Co2Au10In3Sn (Cm)

This crystal was derived from CoAu5In2 (Pm; itself made from Au3In by substitution) by replacing 25% of the In by Sn in an ordered pattern.

How was it computed?
The DFT code relaxed the cell in PBEsol, with the DFT code's soft PAW datasets, plane waves to 420 eV, Gaussian smearing of 0.1 eV. That geometry also served for the hybrid HSE06. A copy was also relaxed with the machine-learned potential PET-OMat-S.

Computing times, on virtual CPUs of a shared AMD EPYC server
Method | k-points | One run
PBEsol | 6×6×6 | 3.7 min on 4 CPUs
r2SCAN | 6×6×6 | 2.1 min on 8 CPUs
HSE06 | 6×6×6 | 9.4 min on 16 CPUs
HISS | 6×6×6 | 8.6 min on 16 CPUs
PET-OMat-S | n/a | under 1 s on 1 CPU
PBEsol+DMFT (w2dynamics) | 6×6×6 | not given
One run is the wall time to compute the 16-atom cell from scratch, at fixed geometry with those k-points, plus any analysis of its bands, orbitals and charges, which differs between methods. DMFT's k-points and times are for primitive cells, which can have fewer atoms, and one run covers its bands and all the iterations of its loop.

HSE06 tends to make a metal's bands too wide and its moments too large, so a GGA is often nearer to measurement. Bulk Co2Au10In3Sn was computed with parallel spins. At its relaxed geometry under PBEsol, one antiparallel start ends about 25 meV per magnetic atom higher, and no other order was tried.

Where are the atoms?
The crystal is monoclinic (Cm). Its primitive cell in fractional coordinates:
a, b, c = 6.806, 6.806, 7.535 Å; α, β, γ = 115.11°, 114.03°, 94.56°
Co 0.7869 0.9718 0.2586
Co 0.3036 0.4597 0.2633
Sn 0.6546 0.3245 0.4792
In 0.1594 0.8286 0.488
In 0.8416 0.1694 0.0094
In 0.3401 0.6679 0.0094
Au 0.5825 0.906 0.4942
Au 0.0882 0.4118 0.4942
Au 0.9261 0.5845 0.0106
Au 0.4162 0.0887 0.0049
Au 0.465 0.285 0.7446
Au 0.9596 0.7796 0.7446
Au 0.045 0.2075 0.7525
Au 0.5454 0.7164 0.7619
Au 0.1878 0.0442 0.2423
Au 0.6981 0.5544 0.2423

What is known of its stability?
At 0 K, PET-OMat-S finds no imaginary vibration in a supercell of 64 atoms.

What does the calculation predict?
Property | PBEsol | HSE06 | PET-OMat-S
Formation energy (eV/atom) | −0.011 | n/a | −0.010
Spin moment per atom (μB) | 0.16 | 0.25 | n/a
Volume per atom (Å³) | 17.18 | n/a | 18.15
Bulk modulus (GPa) | n/a | n/a | 99

It has no band gap in PBEsol. It has none in HSE06 or HISS either. Dynamical mean-field theory (PBEsol+DMFT in w2dynamics; U = 7.3 eV and J = 0.88 eV on Co d) describes the paramagnet at 600 K. Such results depend on U and J. The paramagnet is a metal whose quasiparticles are damped, so its mass enhancement is rough. It has a mass enhancement of 2.4 and unscreened d moments of up to 1.1 μB.